Relaxed structures: YZn3P3

One point defect at a time was put into YZn3P3: Zn vacancy (4-fold site); Y vacancy. The perfect cell has 42 atoms. Its lattice was held, and the atoms relaxed.

YZn3P3 (P63/mmc), relaxed in r2SCAN (VASP):
{"group": "P6_3/mmc", "cell": {"a": 3.972, "c": 19.777}, "sites": [["P", "2c", "1/3", "2/3", 0.25], ["P", "4f", "1/3", "2/3", 0.5848], ["Y", "2a", 0, 0, 0], ["Zn", "2d", "1/3", "2/3", 0.75], ["Zn", "4f", "1/3", "2/3", 0.1292]]}

YZn3P3 (P63/mmc), relaxed in GAM (VASP):
{"group": "P6_3/mmc", "cell": {"a": 4.003, "c": 19.977}, "sites": [["P", "2c", "1/3", "2/3", 0.25], ["P", "4f", "1/3", "2/3", 0.5829], ["Y", "2a", 0, 0, 0], ["Zn", "2d", "1/3", "2/3", 0.75], ["Zn", "4f", "1/3", "2/3", 0.1285]]}

A neutral Zn vacancy (4-fold site) in YZn3P3 (P63/mmc), 42-atom cell, relaxed in r2SCAN (VASP):
{"group": "P31m", "cell": {"a": 6.879, "c": 19.777}, "sites": [["P", "1a", 0, 0, 0.0865], ["P", "1a", 0, 0, 0.4172], ["P", "1a", 0, 0, 0.7519], ["P", "2b", "1/3", "2/3", 0.0863], ["P", "2b", "1/3", "2/3", 0.4186], ["P", "2b", "1/3", "2/3", 0.75], ["P", "3c", 0, 0.3334, 0.2523], ["P", "3c", 0, 0.334, 0.9158], ["P", "3c", 0, 0.3368, 0.5882], ["Y", "3c", 0, 0.6673, 0.9997], ["Y", "3c", 0, 0.6719, 0.5062], ["Zn", "1a", 0, 0, 0.2573], ["Zn", "1a", 0, 0, 0.8689], ["Zn", "2b", "1/3", "2/3", 0.2579], ["Zn", "2b", "1/3", "2/3", 0.6261], ["Zn", "2b", "1/3", "2/3", 0.87], ["Zn", "3c", 0, 0.3251, 0.723], ["Zn", "3c", 0, 0.3336, 0.13], ["Zn", "3c", 0, 0.3345, 0.3756]]}

A neutral Zn vacancy (4-fold site) in YZn3P3 (P63/mmc), 42-atom cell, relaxed in PBEsol (GPAW):
{"group": "P31m", "cell": {"a": 6.84, "c": 19.472}, "sites": [["P", "1a", 0, 0, 0.0859], ["P", "1a", 0, 0, 0.4165], ["P", "1a", 0, 0, 0.751], ["P", "2b", "1/3", "2/3", 0.0856], ["P", "2b", "1/3", "2/3", 0.4178], ["P", "2b", "1/3", "2/3", 0.7499], ["P", "3c", 0, 0.333, 0.5873], ["P", "3c", 0, 0.3334, 0.251], ["P", "3c", 0, 0.3336, 0.9155], ["Y", "3c", 0, 0.6674, 0.9996], ["Y", "3c", 0, 0.6707, 0.5053], ["Zn", "1a", 0, 0, 0.266], ["Zn", "1a", 0, 0, 0.8696], ["Zn", "2b", "1/3", "2/3", 0.2659], ["Zn", "2b", "1/3", "2/3", 0.6247], ["Zn", "2b", "1/3", "2/3", 0.8713], ["Zn", "3c", 0, 0.3262, 0.7218], ["Zn", "3c", 0, 0.3337, 0.1284], ["Zn", "3c", 0, 0.3345, 0.3753]]}

A neutral Zn vacancy (4-fold site) in YZn3P3 (P63/mmc), 42-atom cell, relaxed in GAM (VASP):
{"group": "P31m", "cell": {"a": 6.933, "c": 19.977}, "sites": [["P", "1a", 0, 0, 0.0845], ["P", "1a", 0, 0, 0.4186], ["P", "1a", 0, 0, 0.7535], ["P", "2b", "1/3", "2/3", 0.0845], ["P", "2b", "1/3", "2/3", 0.4198], ["P", "2b", "1/3", "2/3", 0.7491], ["P", "3c", 0, 0.3334, 0.2521], ["P", "3c", 0, 0.3351, 0.9182], ["P", "3c", 0, 0.3412, 0.5854], ["Y", "3c", 0, 0.6675, 0.9998], ["Y", "3c", 0, 0.6718, 0.5066], ["Zn", "1a", 0, 0, 0.2559], ["Zn", "1a", 0, 0, 0.87], ["Zn", "2b", "1/3", "2/3", 0.2557], ["Zn", "2b", "1/3", "2/3", 0.6243], ["Zn", "2b", "1/3", "2/3", 0.8703], ["Zn", "3c", 0, 0.3257, 0.7262], ["Zn", "3c", 0, 0.3338, 0.1292], ["Zn", "3c", 0, 0.3348, 0.3768]]}

A neutral Y vacancy in YZn3P3 (P63/mmc), 42-atom cell, relaxed in r2SCAN (VASP):
{"group": "P-31m", "cell": {"a": 6.879, "c": 19.777}, "sites": [["P", "6k", 0, 0.3314, 0.7498], ["P", "6k", 0, 0.3334, 0.4147], ["P", "6k", 0, 0.3362, 0.0869], ["Y", "1b", 0, 0, 0.5], ["Y", "2c", "1/3", "2/3", 0], ["Y", "2d", "1/3", "2/3", 0.5], ["Zn", "6k", 0, 0.3312, 0.8776], ["Zn", "6k", 0, 0.3329, 0.6301], ["Zn", "6k", 0, 0.3352, 0.2233]]}

A neutral Y vacancy in YZn3P3 (P63/mmc), 42-atom cell, relaxed in PBEsol (GPAW):
{"group": "P-31m", "cell": {"a": 6.84, "c": 19.472}, "sites": [["P", "6k", 0, 0.3308, 0.7496], ["P", "6k", 0, 0.3333, 0.4149], ["P", "6k", 0, 0.334, 0.0856], ["Y", "1b", 0, 0, 0.5], ["Y", "2c", "1/3", "2/3", 0], ["Y", "2d", "1/3", "2/3", 0.5], ["Zn", "6k", 0, 0.3328, 0.8779], ["Zn", "6k", 0, 0.333, 0.6287], ["Zn", "6k", 0, 0.3361, 0.221]]}

A neutral Y vacancy in YZn3P3 (P63/mmc), 42-atom cell, relaxed in GAM (VASP):
{"group": "P-31m", "cell": {"a": 6.933, "c": 19.977}, "sites": [["P", "6k", 0, 0.331, 0.7503], ["P", "6k", 0, 0.3335, 0.4168], ["P", "6k", 0, 0.3398, 0.086], ["Y", "1b", 0, 0, 0.5], ["Y", "2c", "1/3", "2/3", 0], ["Y", "2d", "1/3", "2/3", 0.5], ["Zn", "6k", 0, 0.3286, 0.8788], ["Zn", "6k", 0, 0.3325, 0.63], ["Zn", "6k", 0, 0.336, 0.2239]]}
